Relaxed structures: IrCo9

The amount of Pd in IrCo9 was varied, by putting it in place of one Co atom (site 1 of 5) in cells of 30 and 10 atoms. In each cell the atoms and the lattice relaxed.

IrCo9 (P-6m2), spin-polarized, relaxed in HISS (doubtful):
{"group": "P-6m2", "cell": {"a": 2.691, "c": 20.278}, "sites": [["Co", "1d", "1/3", "2/3", 0.5], ["Co", "2g", 0, 0, 0.2014], ["Co", "2g", 0, 0, 0.3997], ["Co", "2h", "1/3", "2/3", 0.105], ["Co", "2h", "1/3", "2/3", 0.3041], ["Ir", "1a", 0, 0, 0]]}

Pd substituting for Co (site 1 of 5) in IrCo9 (P-6m2), 3.7% Pd, spin-polarized, relaxed in PBEsol:
{"group": "P31m", "cell": {"a": 4.378, "c": 20.048}, "sites": [["Co", "1a", 0, 0, 0.1099], ["Co", "1a", 0, 0, 0.3046], ["Co", "1a", 0, 0, 0.4993], ["Co", "1a", 0, 0, 0.6941], ["Co", "2b", "1/3", "2/3", 0.1098], ["Co", "2b", "1/3", "2/3", 0.3044], ["Co", "2b", "1/3", "2/3", 0.4994], ["Co", "2b", "1/3", "2/3", 0.6944], ["Co", "2b", "1/3", "2/3", 0.8921], ["Co", "3c", 0, 0.6591, 0.7914], ["Co", "3c", 0, 0.6666, 0.4016], ["Co", "3c", 0, 0.6667, 0.2065], ["Co", "3c", 0, 0.6671, 0.5965], ["Ir", "3c", 0, 0.6651, 0.0042], ["Pd", "1a", 0, 0, 0.8913]]}

Pd substituting for Co (site 1 of 5) in IrCo9 (P-6m2), 11.1% Pd, spin-polarized, relaxed in PBEsol:
10
Lattice="2.5505 0 0 -1.2752 2.2088 0 0 0 20.2343" pbc="T T T"
Pd 0 1.473 2.189
Co 0 0 4.359
Co 0 1.473 6.265
Co 0 0 8.231
Co 0 1.473 10.159
Co 0 0 12.11
Co 0 1.473 14.044
Co 0 0 16.001
Co 0 1.473 17.928
Ir 0 0 20.003

Pd substituting for Co (site 1 of 5) in IrCo9 (P-6m2), 11.1% Pd, spin-polarized, relaxed in HISS (doubtful):
10
Lattice="2.6952 0 0 -1.3476 2.3341 0 0 0 20.6492" pbc="T T T"
Pd 0 1.556 2.208
Co 0 0 4.332
Co 0 1.556 6.293
Co 0 0 8.377
Co 0 1.556 10.316
Co 0 0 12.392
Co 0 1.556 14.33
Co 0 0 16.419
Co 0 1.556 18.384
Ir 0 0 20.52

Pd substituting for Co (site 1 of 5) in IrCo9 (P-6m2), 11.1% Pd, spin-polarized, relaxed in HSE06 (doubtful):
10
Lattice="2.6833 0 0 -1.3417 2.3238 0 0 0 20.5615" pbc="T T T"
Pd 0 1.549 2.207
Co 0 0 4.332
Co 0 1.549 6.262
Co 0 0 8.353
Co 0 1.549 10.269
Co 0 0 12.352
Co 0 1.549 14.269
Co 0 0 16.36
Co 0 1.549 18.295
Ir 0 0 20.392
